CsScSe2 (C2/c)

CsScSe2 was built from CsGaSe2 (P-1) by replacing Ga by Sc.

Structure relaxed by r2SCAN in the program VASP. Also run on that structure: the hybrid HSE06 (VASP). Relaxed separately: PBEsol (VASP) and the machine-learned potential SevenNet-l3i5+D3(BJ).

Computing times, on virtual CPUs of a shared Intel Xeon server
Method | k-points | One run
r2SCAN (VASP) | 4×4×4 | 5.4 min on 1 CPU
PBEsol (VASP) | 4×4×4 | 2.7 min on 1 CPU
DD-r2SCANH (VASP) | 3×2×2 | 2.3 min on 6 CPUs
HSE06 (VASP) | 3×3×3 | 5.1 min on 16 CPUs
SevenNet-l3i5+D3(BJ) | n/a | under 1 s on 1 CPU
One run is the wall time to compute the 8-atom cell from scratch, at fixed geometry with those k-points, plus any analysis of its bands, orbitals and charges, which differs between methods. One run of DD-r2SCANH (VASP) leaves out the run for its permittivity. Semilocal runs correct the energies, forces and stresses of HSE06 (VASP) for a coarse k-mesh, and a single run's time leaves them out.

The HSE06 k-mesh is coarse, which can put its gap about 0.05 eV off.

The crystal is monoclinic (C2/c). Its primitive cell in fractional coordinates:
a, b, c = 6.662, 7.533, 7.533 Å; α, β, γ = 112.59°, 103.93°, 103.93°
Sc 0.25 0.5109 0.9891
Sc 0.75 0.4891 0.0109
Se 0.1212 0.5883 0.296
Se 0.8788 0.4117 0.704
Se 0.3788 0.204 0.9117
Se 0.6212 0.796 0.0883
Cs 0.25 0.1432 0.3568
Cs 0.75 0.8568 0.6432

Cs has 6 Se at 3.82 to 3.88 Å.

Band gap (eV): r2SCAN gives 2.36, HSE06 gives 2.99, PBEsol gives 1.91
Formation energy (eV/atom): r2SCAN gives −1.748, PBEsol gives −1.473, SevenNet-l3i5+D3(BJ) gives −1.483
Volume per atom (Å³): r2SCAN gives 39.32, PBEsol gives 37.44, SevenNet-l3i5+D3(BJ) gives 38.40
Mean static permittivity: PBEsol gives 8.7
Bulk modulus (GPa): r2SCAN gives 12, SevenNet-l3i5+D3(BJ) gives 14
Harmonic-mean electron mass (m_e): r2SCAN gives 1.533, HSE06 gives 1.365, PBEsol gives 1.449

In r2SCAN the gap is indirect; the valence edge is mainly Se p; the conduction edge is mainly Sc d. The hybrid DD-r2SCANH in the program VASP disagrees on the band gap, giving 3.94 eV.

At 0 K, PBEsol finds a vibration that is very soft or unstable, though local-orbital PBEsol in the program SIESTA finds no imaginary vibration at the zone centre.